Relaxed structures: InAlPAs

Films of InAlPAs with (100) faces were cut to different thicknesses. Each has the bulk's composition, and bare surfaces. Indices refer to the conventional cell of the ordered crystal (Pmn21). The in-plane lattice was held at the bulk's, and all atoms relaxed.

The (100) surface of InAlPAs (Pmn21), 4.1 Å film, relaxed in r2SCAN (VASP):
8
Lattice="8.168 0 0 0 5.7867 0 0 0 15.0449" pbc="T T F"
As 0.909 1.554 6.25
P 5.194 1.787 6.319
Al 7.147 2.645 7.23
In 3.029 2.694 7.241
Al 1.021 5.538 7.815
In 5.139 5.588 7.804
P 2.974 4.68 8.726
As 7.259 4.447 8.795

The (100) surface of InAlPAs (Pmn21), 4.1 Å film, relaxed in PBEsol (VASP):
8
Lattice="8.1515 0 0 0 5.7734 0 0 0 15.0449" pbc="T T F"
As 0.908 1.562 6.219
P 5.18 1.78 6.308
In 3.023 2.683 7.25
Al 7.131 2.635 7.253
Al 1.02 5.522 7.791
In 5.129 5.57 7.795
P 2.972 4.666 8.737
As 7.243 4.449 8.826

The (100) surface of InAlPAs (Pmn21), 6.1 Å film, relaxed in r2SCAN (VASP):
12
Lattice="8.168 0 0 0 5.7867 0 0 0 17.0898" pbc="T T F"
As 0.92 1.329 6.31
P 5.192 1.541 6.262
In 3.055 2.744 6.819
Al 7.128 2.624 6.899
Al 1.019 0.208 8.545
In 5.127 0.279 8.545
As 7.232 4.437 8.545
P 2.988 4.643 8.545
Al 7.128 2.624 10.19
In 3.055 2.744 10.271
As 0.92 1.329 10.779
P 5.192 1.541 10.828

The (100) surface of InAlPAs (Pmn21), 6.1 Å film, relaxed in PBEsol (VASP):
12
Lattice="8.1515 0 0 0 5.7734 0 0 0 17.0898" pbc="T T F"
P 5.173 1.521 6.25
As 0.924 1.317 6.296
In 3.051 2.732 6.841
Al 7.108 2.608 6.924
Al 1.025 0.237 8.545
In 5.114 0.3 8.545
As 7.218 4.45 8.545
P 2.987 4.638 8.545
Al 7.108 2.608 10.166
In 3.051 2.732 10.249
As 0.924 1.317 10.794
P 5.173 1.521 10.84

The (100) surface of InAlPAs (Pmn21), 8.2 Å film, relaxed in r2SCAN (VASP):
16
Lattice="8.168 0 0 0 5.7867 0 0 0 19.1347" pbc="T T F"
P 5.196 1.548 6.246
As 0.916 1.324 6.288
In 3.051 2.676 6.94
Al 7.131 2.57 6.995
Al 1.015 0.104 8.422
In 5.133 0.183 8.407
As 7.236 4.37 8.615
P 2.988 4.585 8.585
As 0.932 1.476 10.52
P 5.18 1.691 10.55
Al 7.153 2.998 10.712
In 3.035 3.077 10.728
Al 1.037 5.463 12.139
In 5.117 5.569 12.195
As 7.252 4.217 12.847
P 2.972 4.442 12.889

The (100) surface of InAlPAs (Pmn21), 8.2 Å film, relaxed in PBEsol (VASP):
16
Lattice="8.1515 0 0 0 5.7734 0 0 0 19.1347" pbc="T T F"
P 5.179 1.531 6.242
As 0.92 1.32 6.263
Al 7.114 2.548 7.031
In 3.048 2.659 6.972
Al 1.018 0.119 8.41
In 5.122 0.191 8.412
As 7.221 4.374 8.632
P 2.987 4.578 8.594
As 0.931 1.487 10.503
P 5.165 1.692 10.54
Al 7.134 3.005 10.725
In 3.03 3.078 10.723
Al 1.038 5.435 12.104
In 5.103 5.546 12.163
As 7.231 4.207 12.872
P 2.973 4.417 12.892

The (100) surface of InAlPAs (Pmn21), 10.2 Å film, relaxed in r2SCAN (VASP):
20
Lattice="8.168 0 0 0 5.7867 0 0 0 21.1796" pbc="T T F"
As 0.913 1.281 6.316
P 5.197 1.503 6.253
In 3.053 2.642 6.902
Al 7.127 2.544 6.971
Al 1.013 0.094 8.479
In 5.137 0.173 8.452
P 2.989 4.578 8.521
As 7.235 4.358 8.571
As 0.94 1.422 10.59
P 5.173 1.63 10.59
Al 7.145 2.936 10.59
In 3.04 3.065 10.59
As 7.235 4.358 12.609
Al 1.013 0.094 12.701
In 5.137 0.173 12.727
P 2.989 4.578 12.659
Al 7.127 2.544 14.208
In 3.053 2.642 14.278
As 0.913 1.281 14.863
P 5.197 1.503 14.926

The (100) surface of InAlPAs (Pmn21), 10.2 Å film, relaxed in PBEsol (VASP):
20
Lattice="8.1515 0 0 0 5.7734 0 0 0 21.1796" pbc="T T F"
As 0.916 1.269 6.301
P 5.179 1.48 6.251
In 3.05 2.621 6.935
Al 7.108 2.522 7.003
Al 1.017 0.108 8.477
In 5.124 0.183 8.461
P 2.989 4.571 8.526
As 7.218 4.364 8.576
As 0.944 1.428 10.59
P 5.154 1.629 10.59
Al 7.127 2.936 10.59
In 3.035 3.069 10.59
As 7.218 4.364 12.603
Al 1.017 0.108 12.703
In 5.124 0.183 12.719
P 2.989 4.571 12.654
Al 7.108 2.522 14.177
In 3.05 2.621 14.245
As 0.916 1.269 14.878
P 5.179 1.48 14.929
